Relaxed structures: Fe3NiSb3As5

In Fe3NiSb3As5, every Fe atom was replaced by Mn, Co, Cu or Os. Each began in the structure of Fe3NiSb3As5, and the atoms and the lattice relaxed within its symmetry.

Fe3NiSb3As5 (Pm), spin-polarized, relaxed in PBE:
{"group": "Pm", "cell": {"a": 5.441, "b": 3.113, "c": 12.388, "beta": 90.77}, "sites": [["As", "1a", 0.1859, 0, 0.319], ["As", "1a", 0.8142, 0, 0.6811], ["As", "1b", 0.3108, 0.5, 0.0701], ["As", "1b", 0.6804, 0.5, 0.4235], ["As", "1b", 0.6943, 0.5, 0.9329], ["Fe", "1a", 0.0023, 0, 0.0014], ["Fe", "1b", 0.4778, 0.5, 0.2552], ["Fe", "1b", 0.5304, 0.5, 0.7513], ["Ni", "1a", 0.9796, 0, 0.4949], ["Sb", "1a", 0.1962, 0, 0.8214], ["Sb", "1a", 0.8064, 0, 0.1805], ["Sb", "1b", 0.3218, 0.5, 0.5688]]}

Os3NiSb3As5 (Pm), held on the lattice of Fe3NiSb3As5, relaxed in PBE:
{"group": "Pm", "cell": {"a": 5.441, "b": 3.113, "c": 12.387, "beta": 90.76}, "sites": [["As", "1a", 0.1722, 0, 0.3282], ["As", "1a", 0.8274, 0, 0.6715], ["As", "1b", 0.3253, 0.5, 0.0691], ["As", "1b", 0.6793, 0.5, 0.9347], ["As", "1b", 0.6858, 0.5, 0.4315], ["Ni", "1a", 0.9803, 0, 0.4957], ["Os", "1a", 0.0028, 0, 0.001], ["Os", "1b", 0.4779, 0.5, 0.2577], ["Os", "1b", 0.5298, 0.5, 0.748], ["Sb", "1a", 0.1783, 0, 0.814], ["Sb", "1a", 0.8237, 0, 0.1868], ["Sb", "1b", 0.3171, 0.5, 0.5616]]}
